Relaxed structures: Na2LiAg2F5

Hydrostatic pressure was applied to Na2LiAg2F5. The atoms and the lattice relaxed at each pressure.

Na2LiAg2F5 (Imm2), at 3 GPa, relaxed in PBE (VASP):
{"group": "Imm2", "cell": {"a": 3.149, "b": 4.751, "c": 17.069}, "sites": [["Ag", "2a", 0, 0, 0.1118], ["Ag", "2a", 0, 0, 0.8931], ["F", "2b", 0, 0.5, 0.0963], ["F", "2b", 0, 0.5, 0.2862], ["F", "2b", 0, 0.5, 0.5036], ["F", "2b", 0, 0.5, 0.7266], ["F", "2b", 0, 0.5, 0.8907], ["Li", "2a", 0, 0, 0.2992], ["Na", "2a", 0, 0, 0.4948], ["Na", "2a", 0, 0, 0.6977]]}

Na2LiAg2F5 (Imm2), at 6 GPa, relaxed in PBE (VASP):
{"group": "Imm2", "cell": {"a": 3.085, "b": 4.686, "c": 16.921}, "sites": [["Ag", "2a", 0, 0, 0.1133], ["Ag", "2a", 0, 0, 0.8931], ["F", "2b", 0, 0.5, 0.0951], ["F", "2b", 0, 0.5, 0.2854], ["F", "2b", 0, 0.5, 0.504], ["F", "2b", 0, 0.5, 0.7277], ["F", "2b", 0, 0.5, 0.8901], ["Li", "2a", 0, 0, 0.3004], ["Na", "2a", 0, 0, 0.4943], ["Na", "2a", 0, 0, 0.6965]]}

Na2LiAg2F5 (Imm2), at 9 GPa, relaxed in PBE (VASP):
{"group": "Imm2", "cell": {"a": 3.032, "b": 4.63, "c": 16.803}, "sites": [["Ag", "2a", 0, 0, 0.1145], ["Ag", "2a", 0, 0, 0.8931], ["F", "2b", 0, 0.5, 0.0941], ["F", "2b", 0, 0.5, 0.2848], ["F", "2b", 0, 0.5, 0.5045], ["F", "2b", 0, 0.5, 0.7287], ["F", "2b", 0, 0.5, 0.8897], ["Li", "2a", 0, 0, 0.3013], ["Na", "2a", 0, 0, 0.4938], ["Na", "2a", 0, 0, 0.6955]]}

Na2LiAg2F5 (Imm2), at 12 GPa, relaxed in PBE (VASP):
{"group": "Imm2", "cell": {"a": 2.986, "b": 4.582, "c": 16.706}, "sites": [["Ag", "2a", 0, 0, 0.1155], ["Ag", "2a", 0, 0, 0.8932], ["F", "2b", 0, 0.5, 0.0931], ["F", "2b", 0, 0.5, 0.2843], ["F", "2b", 0, 0.5, 0.5049], ["F", "2b", 0, 0.5, 0.7296], ["F", "2b", 0, 0.5, 0.8894], ["Li", "2a", 0, 0, 0.302], ["Na", "2a", 0, 0, 0.4933], ["Na", "2a", 0, 0, 0.6947]]}
